Relaxed structures: Mg6AlSn

Biaxial strain was applied to Mg6AlSn in the (11-20) plane. Positive strain is tensile. The atoms and the rest of the lattice relaxed, so that the only stress is the imposed one.

Mg6AlSn (P-6m2), +0.75% biaxial strain in the (11-20) plane, relaxed in PBE:
{"group": "Amm2", "cell": {"a": 5.194, "b": 6.232, "c": 10.935}, "sites": [["Al", "2a", 0, 0, 0.6667], ["Mg", "2a", 0, 0, 0.1661], ["Mg", "2b", 0.5, 0, 0.8292], ["Mg", "4d", 0, 0.2481, 0.9178], ["Mg", "4e", 0.5, 0.2457, 0.5845], ["Sn", "2b", 0.5, 0, 0.3334]]}

Mg6AlSn (P-6m2), +1.5% biaxial strain in the (11-20) plane, relaxed in PBE:
{"group": "Amm2", "cell": {"a": 5.233, "b": 6.197, "c": 11.017}, "sites": [["Al", "2a", 0, 0, 0.6666], ["Mg", "2a", 0, 0, 0.1668], ["Mg", "2b", 0.5, 0, 0.8285], ["Mg", "4d", 0, 0.2482, 0.9182], ["Mg", "4e", 0.5, 0.2462, 0.5841], ["Sn", "2b", 0.5, 0, 0.3334]]}

Mg6AlSn (P-6m2), +2.25% biaxial strain in the (11-20) plane, relaxed in PBE:
{"group": "Amm2", "cell": {"a": 5.272, "b": 6.165, "c": 11.098}, "sites": [["Al", "2a", 0, 0, 0.6666], ["Mg", "2a", 0, 0, 0.1674], ["Mg", "2b", 0.5, 0, 0.8279], ["Mg", "4d", 0, 0.2483, 0.9185], ["Mg", "4e", 0.5, 0.2467, 0.5838], ["Sn", "2b", 0.5, 0, 0.3335]]}

Mg6AlSn (P-6m2), +2.25% biaxial strain in the (11-20) plane, other dimensions held, relaxed in PBE:
{"group": "Amm2", "cell": {"a": 5.272, "b": 6.266, "c": 11.098}, "sites": [["Al", "2a", 0, 0, 0.6666], ["Mg", "2a", 0, 0, 0.1666], ["Mg", "2b", 0.5, 0, 0.8286], ["Mg", "4d", 0, 0.2483, 0.918], ["Mg", "4e", 0.5, 0.2459, 0.5844], ["Sn", "2b", 0.5, 0, 0.3335]]}
